Relaxed structures: MgTl2ZnF6

In MgTl2ZnF6, one Zn atom in 4 was replaced by Cu, Ga or Au. All runs used one cell of 40 atoms, in which the atoms and the lattice relaxed.

MgTl2ZnF6 (Fm-3m), relaxed in r2SCAN:
{"group": "Fm-3m", "cell": {"a": 8.2}, "sites": [["F", "24e", 0, 0, 0.2476], ["Mg", "4a", 0, 0, 0], ["Tl", "8c", 0.25, 0.25, 0.25], ["Zn", "4b", 0, 0, 0.5]]}

MgTl2ZnF6 (Fm-3m), relaxed in PBEsol:
{"group": "Fm-3m", "cell": {"a": 8.191}, "sites": [["F", "24e", 0, 0, 0.2479], ["Mg", "4a", 0, 0, 0], ["Tl", "8c", 0.25, 0.25, 0.25], ["Zn", "4b", 0, 0, 0.5]]}

MgTl2ZnF6 (Fm-3m), relaxed in r2SCAN+rVV10:
{"group": "Fm-3m", "cell": {"a": 8.155}, "sites": [["F", "24e", 0, 0, 0.2475], ["Mg", "4a", 0, 0, 0], ["Tl", "8c", 0.25, 0.25, 0.25], ["Zn", "4b", 0, 0, 0.5]]}

Cu substituting for Zn in MgTl2ZnF6 (Fm-3m), 1 in 4, spin-polarized, relaxed in r2SCAN:
{"group": "Pm-3m", "cell": {"a": 8.196}, "sites": [["Cu", "1b", 0.5, 0.5, 0.5], ["F", "6e", 0, 0, 0.2478], ["F", "6f", 0.2485, 0.5, 0.5], ["F", "12h", 0, 0.2526, 0.5], ["Mg", "1a", 0, 0, 0], ["Mg", "3c", 0, 0.5, 0.5], ["Tl", "8g", 0.2504, 0.2504, 0.2504], ["Zn", "3d", 0, 0, 0.5]]}

Cu substituting for Zn in MgTl2ZnF6 (Fm-3m), 1 in 4, spin-polarized, relaxed in PBEsol:
{"group": "Pm-3m", "cell": {"a": 8.186}, "sites": [["Cu", "1b", 0.5, 0.5, 0.5], ["F", "6e", 0, 0, 0.2481], ["F", "6f", 0.2489, 0.5, 0.5], ["F", "12h", 0, 0.2524, 0.5], ["Mg", "1a", 0, 0, 0], ["Mg", "3c", 0, 0.5, 0.5], ["Tl", "8g", 0.2505, 0.2505, 0.2505], ["Zn", "3d", 0, 0, 0.5]]}

Cu substituting for Zn in MgTl2ZnF6 (Fm-3m), 1 in 4, spin-polarized, relaxed in r2SCAN+rVV10:
{"group": "Pm-3m", "cell": {"a": 8.151}, "sites": [["Cu", "1b", 0.5, 0.5, 0.5], ["F", "6e", 0, 0, 0.2477], ["F", "6f", 0.2484, 0.5, 0.5], ["F", "12h", 0, 0.2527, 0.5], ["Mg", "1a", 0, 0, 0], ["Mg", "3c", 0, 0.5, 0.5], ["Tl", "8g", 0.2504, 0.2504, 0.2504], ["Zn", "3d", 0, 0, 0.5]]}

Ga substituting for Zn in MgTl2ZnF6 (Fm-3m), 1 in 4, relaxed in r2SCAN:
{"group": "Pm-3m", "cell": {"a": 8.22}, "sites": [["F", "6e", 0, 0, 0.2473], ["F", "6f", 0.2624, 0.5, 0.5], ["F", "12h", 0, 0.2552, 0.5], ["Ga", "1b", 0.5, 0.5, 0.5], ["Mg", "1a", 0, 0, 0], ["Mg", "3c", 0, 0.5, 0.5], ["Tl", "8g", 0.246, 0.246, 0.246], ["Zn", "3d", 0, 0, 0.5]]}

Ga substituting for Zn in MgTl2ZnF6 (Fm-3m), 1 in 4, relaxed in PBEsol:
{"group": "Pm-3m", "cell": {"a": 8.208}, "sites": [["F", "6e", 0, 0, 0.2476], ["F", "6f", 0.2614, 0.5, 0.5], ["F", "12h", 0, 0.2547, 0.5], ["Ga", "1b", 0.5, 0.5, 0.5], ["Mg", "1a", 0, 0, 0], ["Mg", "3c", 0, 0.5, 0.5], ["Tl", "8g", 0.2458, 0.2458, 0.2458], ["Zn", "3d", 0, 0, 0.5]]}

Ga substituting for Zn in MgTl2ZnF6 (Fm-3m), 1 in 4, relaxed in r2SCAN+rVV10:
{"group": "Pm-3m", "cell": {"a": 8.173}, "sites": [["F", "6e", 0, 0, 0.2472], ["F", "6f", 0.2615, 0.5, 0.5], ["F", "12h", 0, 0.255, 0.5], ["Ga", "1b", 0.5, 0.5, 0.5], ["Mg", "1a", 0, 0, 0], ["Mg", "3c", 0, 0.5, 0.5], ["Tl", "8g", 0.2459, 0.2459, 0.2459], ["Zn", "3d", 0, 0, 0.5]]}

Au substituting for Zn in MgTl2ZnF6 (Fm-3m), 1 in 4, spin-polarized, relaxed in r2SCAN:
{"group": "Pm-3m", "cell": {"a": 8.286}, "sites": [["Au", "1b", 0.5, 0.5, 0.5], ["F", "6e", 0, 0, 0.2462], ["F", "6f", 0.2308, 0.5, 0.5], ["F", "12h", 0, 0.2497, 0.5], ["Mg", "1a", 0, 0, 0], ["Mg", "3c", 0, 0.5, 0.5], ["Tl", "8g", 0.2482, 0.2482, 0.2482], ["Zn", "3d", 0, 0, 0.5]]}

Au substituting for Zn in MgTl2ZnF6 (Fm-3m), 1 in 4, spin-polarized, relaxed in PBEsol:
{"group": "Pm-3m", "cell": {"a": 8.275}, "sites": [["Au", "1b", 0.5, 0.5, 0.5], ["F", "6e", 0, 0, 0.2466], ["F", "6f", 0.2318, 0.5, 0.5], ["F", "12h", 0, 0.2496, 0.5], ["Mg", "1a", 0, 0, 0], ["Mg", "3c", 0, 0.5, 0.5], ["Tl", "8g", 0.2482, 0.2482, 0.2482], ["Zn", "3d", 0, 0, 0.5]]}

Au substituting for Zn in MgTl2ZnF6 (Fm-3m), 1 in 4, spin-polarized, relaxed in r2SCAN+rVV10:
{"group": "Pm-3m", "cell": {"a": 8.239}, "sites": [["Au", "1b", 0.5, 0.5, 0.5], ["F", "6e", 0, 0, 0.2462], ["F", "6f", 0.2309, 0.5, 0.5], ["F", "12h", 0, 0.25, 0.5], ["Mg", "1a", 0, 0, 0], ["Mg", "3c", 0, 0.5, 0.5], ["Tl", "8g", 0.2484, 0.2484, 0.2484], ["Zn", "3d", 0, 0, 0.5]]}
